Relaxed structures: Pb2FeTaO6

One point defect at a time was put into Pb2FeTaO6: Fe-on-Ta antisite; Pb-on-Ta antisite; Pb vacancy. The perfect cell has 40 atoms. Its lattice was held, and the atoms relaxed.

Pb2FeTaO6 (Fm-3m), spin-polarized, not the ground state, relaxed in r2SCAN:
{"group": "Fm-3m", "cell": {"a": 8.0}, "sites": [["Fe", "4b", 0, 0, 0.5], ["O", "24e", 0, 0, 0.248], ["Pb", "8c", 0.25, 0.25, 0.25], ["Ta", "4a", 0, 0, 0]]}

A neutral Fe-on-Ta antisite in Pb2FeTaO6 (Fm-3m), 40-atom cell, spin-polarized, not the ground state, relaxed in r2SCAN:
{"group": "Pm-3m", "cell": {"a": 8.0}, "sites": [["Fe", "1a", 0, 0, 0], ["Fe", "1b", 0.5, 0.5, 0.5], ["Fe", "3d", 0, 0, 0.5], ["O", "6e", 0, 0, 0.2396], ["O", "6f", 0.2461, 0.5, 0.5], ["O", "12h", 0, 0.2497, 0.5], ["Pb", "8g", 0.2437, 0.2437, 0.2437], ["Ta", "3c", 0, 0.5, 0.5]]}

A neutral Fe-on-Ta antisite in Pb2FeTaO6 (Fm-3m), 40-atom cell, spin-polarized, not the ground state, relaxed in PBEsol:
{"group": "Pm-3m", "cell": {"a": 7.974}, "sites": [["Fe", "1a", 0, 0, 0], ["Fe", "1b", 0.5, 0.5, 0.5], ["Fe", "3d", 0, 0, 0.5], ["O", "6e", 0, 0, 0.2413], ["O", "6f", 0.2485, 0.5, 0.5], ["O", "12h", 0, 0.2499, 0.5], ["Pb", "8g", 0.2419, 0.2419, 0.2419], ["Ta", "3c", 0, 0.5, 0.5]]}

A neutral Pb vacancy in Pb2FeTaO6 (Fm-3m), 40-atom cell, spin-polarized, not the ground state, relaxed in r2SCAN:
{"group": "P-43m", "cell": {"a": 8.0}, "sites": [["Fe", "4e", 0.2504, 0.2504, 0.2504], ["O", "12i", 0.001, 0.2491, 0.7509], ["O", "12i", 0.244, 0.244, 0.5001], ["Pb", "1a", 0, 0, 0], ["Pb", "3c", 0, 0.5, 0.5], ["Pb", "3d", 0, 0, 0.5], ["Ta", "4e", 0.2556, 0.2556, 0.7444]]}
